Ag2In2Sn (P4/mbm)

The starting structure is a calculated one from the Alexandria database (agm002952347).

Method
Our DFT code relaxed the cell in PBEsol, with our DFT code's soft PAW datasets, plane waves to 420 eV, Gaussian smearing of 0.1 eV. That geometry also served for the hybrid HSE06 (our DFT code). A copy was also relaxed with the machine-learned potential MACE-MPA-0.

Computing times, on virtual CPUs of a shared AMD EPYC server
Method | k-points | One run
PBEsol (our DFT code) | 4×4×11 | 40 s on 1 CPU
r2SCAN (VASP) | 4×4×11 | not given
OFR2 (VASP) | 4×4×11 | not given
HSE06 (our DFT code) | 4×4×10 | 71 s on 8 CPUs
MACE-MPA-0 | n/a | under 1 s on 1 CPU
One run is the wall time to compute the 10-atom cell from scratch, at fixed geometry with those k-points, plus any analysis of its bands, orbitals and charges, which differs between methods.

PBEsol: This metal's shear constants change too much with the k-mesh or smearing to give. HSE06 tends to make a metal's bands too wide and its moments too large, so a GGA is often nearer to measurement. The density of states is a broadened average over interpolated bands, and can be 20% or more from the value at the Fermi level itself.

Structure
Tetragonal, P4/mbm (No. 127), with a = 8.131 Å, c = 3.290 Å
Ag 4g (0.377, 0.123, 0)
In 4h (0.174, 0.326, 1/2)
Sn 2a (0, 0, 0)

Properties
Property | Method and value
Formation energy (eV/atom) | PBEsol gives 0.024, MACE-MPA-0 gives 0.024
Volume per atom (Å³) | PBEsol gives 21.75, MACE-MPA-0 gives 23.18
Bulk modulus (GPa) | MACE-MPA-0 gives 48
Density of states at E_F (states/eV per atom) | PBEsol gives 0.46, HSE06 gives 0.37
Highest phonon at Γ (cm⁻¹) | PBEsol gives 163, MACE-MPA-0 gives 138

It has no band gap in PBEsol. It has none in HSE06 either. With 6×6×14 k-points in place of 4×4×11, PBEsol gives a density of states at E_F of 0.37 states/eV per atom.

Stability
At 0 K, MACE-MPA-0 finds it unstable, with imaginary vibration in a supercell of 40 atoms (down to 36i cm⁻¹). In PBEsol it is unstable against its elements.